Relaxed structures: In4AsPN2

In In4AsPN2, every In atom was replaced by B, Al or Ga. Each began in the structure of In4AsPN2, and the atoms and the lattice relaxed within its symmetry.

In4AsPN2 (P-42m), relaxed in vdW-DF-cx (SIESTA):
{"group": "P-42m", "cell": {"a": 5.541, "c": 5.552}, "sites": [["As", "1d", 0.5, 0.5, 0], ["In", "4n", 0.2464, 0.2464, 0.7046], ["N", "2f", 0, 0.5, 0.5], ["P", "1a", 0, 0, 0]]}

B4AsPN2 (P-42m), relaxed in vdW-DF-cx (SIESTA):
{"group": "P-42m", "cell": {"a": 4.172, "c": 4.232}, "sites": [["As", "1d", 0.5, 0.5, 0], ["B", "4n", 0.2449, 0.2449, 0.7003], ["N", "2f", 0, 0.5, 0.5], ["P", "1a", 0, 0, 0]]}

Al4AsPN2 (P-42m), relaxed in PBEsol (VASP):
{"group": "P-42m", "cell": {"a": 4.943, "c": 4.966}, "sites": [["Al", "4n", 0.2455, 0.2455, 0.6883], ["As", "1d", 0.5, 0.5, 0], ["N", "2f", 0, 0.5, 0.5], ["P", "1a", 0, 0, 0]]}

Al4AsPN2 (P-42m), relaxed in vdW-DF-cx (SIESTA):
{"group": "P-42m", "cell": {"a": 4.982, "c": 5.014}, "sites": [["Al", "4n", 0.2456, 0.2456, 0.6908], ["As", "1d", 0.5, 0.5, 0], ["N", "2f", 0, 0.5, 0.5], ["P", "1a", 0, 0, 0]]}

Ga4AsPN2 (P-42m), relaxed in PBEsol (VASP):
{"group": "P-42m", "cell": {"a": 5.034, "c": 5.014}, "sites": [["As", "1d", 0.5, 0.5, 0], ["Ga", "4n", 0.2462, 0.2462, 0.702], ["N", "2f", 0, 0.5, 0.5], ["P", "1a", 0, 0, 0]]}

Ga4AsPN2 (P-42m), relaxed in vdW-DF-cx (SIESTA):
{"group": "P-42m", "cell": {"a": 5.091, "c": 5.088}, "sites": [["As", "1d", 0.5, 0.5, 0], ["Ga", "4n", 0.2461, 0.2461, 0.7026], ["N", "2f", 0, 0.5, 0.5], ["P", "1a", 0, 0, 0]]}
